Relaxed structures: La3YO6

The amount of F in La3YO6 was varied, by putting it in place of one O atom (site 2 of 6) in cells of 30 and 10 atoms. In each cell the atoms and the lattice relaxed.

F substituting for O (site 2 of 6) in La3YO6 (P3m1), 5.56% F, spin-polarized, relaxed in PBE (Quantum ESPRESSO) (doubtful):
{"group": "P31m", "cell": {"a": 6.722, "c": 12.269}, "sites": [["F", "1a", 0, 0, 0.6825], ["La", "1a", 0, 0, 0.371], ["La", "1a", 0, 0, 0.9012], ["La", "2b", "1/3", "2/3", 0.3716], ["La", "2b", "1/3", "2/3", 0.8847], ["La", "3c", 0, 0.6552, 0.6228], ["O", "1a", 0, 0, 0.1587], ["O", "2b", "1/3", "2/3", 0.1691], ["O", "2b", "1/3", "2/3", 0.6808], ["O", "3c", 0, 0.3336, 0.5001], ["O", "3c", 0, 0.343, 0.0051], ["O", "3c", 0, 0.6683, 0.3107], ["O", "3c", 0, 0.6768, 0.8237], ["Y", "3c", 0, 0.6611, 0.129]]}

F substituting for O (site 2 of 6) in La3YO6 (P3m1), 16.7% F, spin-polarized, relaxed in PBE (Quantum ESPRESSO):
10
Lattice="3.8415 0 0 -1.9207 -3.3268 0 0 0 -12.5612" pbc="T T T"
La 0 -2.218 -11.234
O 0 0 -10.331
F 0 -2.218 -8.695
La 0 0 -7.694
O 1.921 -1.109 -6.258
La 0 -2.218 -4.694
O 0 0 -3.862
O 0 -2.218 -2.064
Y 0 0 -1.643
O 1.921 -1.109 -0.053
